Relaxed structures: HfZr2CN2

In HfZr2CN2, every Zr atom was replaced by Ti or Ta. Each began in the structure of HfZr2CN2, and the atoms and the lattice relaxed within its symmetry.

HfZr2CN2 (P3m1), relaxed in PBEsol (VASP):
{"group": "P3m1", "cell": {"a": 3.236, "c": 7.918}, "sites": [["C", "1b", "1/3", "2/3", 0.329], ["Hf", "1c", "2/3", "1/3", 0.168], ["N", "1a", 0, 0, 0.0002], ["N", "1c", "2/3", "1/3", 0.6711], ["Zr", "1a", 0, 0, 0.4986], ["Zr", "1b", "1/3", "2/3", 0.8331]]}

HfZr2CN2 (P3m1), relaxed in AM05 (Quantum ESPRESSO):
{"group": "P3m1", "cell": {"a": 3.236, "c": 7.917}, "sites": [["C", "1b", "1/3", "2/3", 0.3294], ["Hf", "1c", "2/3", "1/3", 0.1681], ["N", "1a", 0, 0, 0.9997], ["N", "1c", "2/3", "1/3", 0.6712], ["Zr", "1a", 0, 0, 0.4987], ["Zr", "1b", "1/3", "2/3", 0.8329]]}

HfTa2CN2 (P3m1), unstable to distortion according to a learned potential, relaxed in AM05 (Quantum ESPRESSO):
{"group": "P3m1", "cell": {"a": 3.139, "c": 7.7}, "sites": [["C", "1b", "1/3", "2/3", 0.3409], ["Hf", "1c", "2/3", "1/3", 0.1683], ["N", "1a", 0, 0, 0.9915], ["N", "1c", "2/3", "1/3", 0.6698], ["Ta", "1a", 0, 0, 0.5009], ["Ta", "1b", "1/3", "2/3", 0.8286]]}

HfTi2CN2 (P3m1), held on the lattice of HfZr2CN2, relaxed in PBEsol (VASP):
{"group": "P3m1", "cell": {"a": 3.236, "c": 7.918}, "sites": [["C", "1b", "1/3", "2/3", 0.3408], ["Hf", "1c", "2/3", "1/3", 0.1699], ["N", "1a", 0, 0, 0.9919], ["N", "1c", "2/3", "1/3", 0.6725], ["Ti", "1a", 0, 0, 0.5044], ["Ti", "1b", "1/3", "2/3", 0.8205]]}
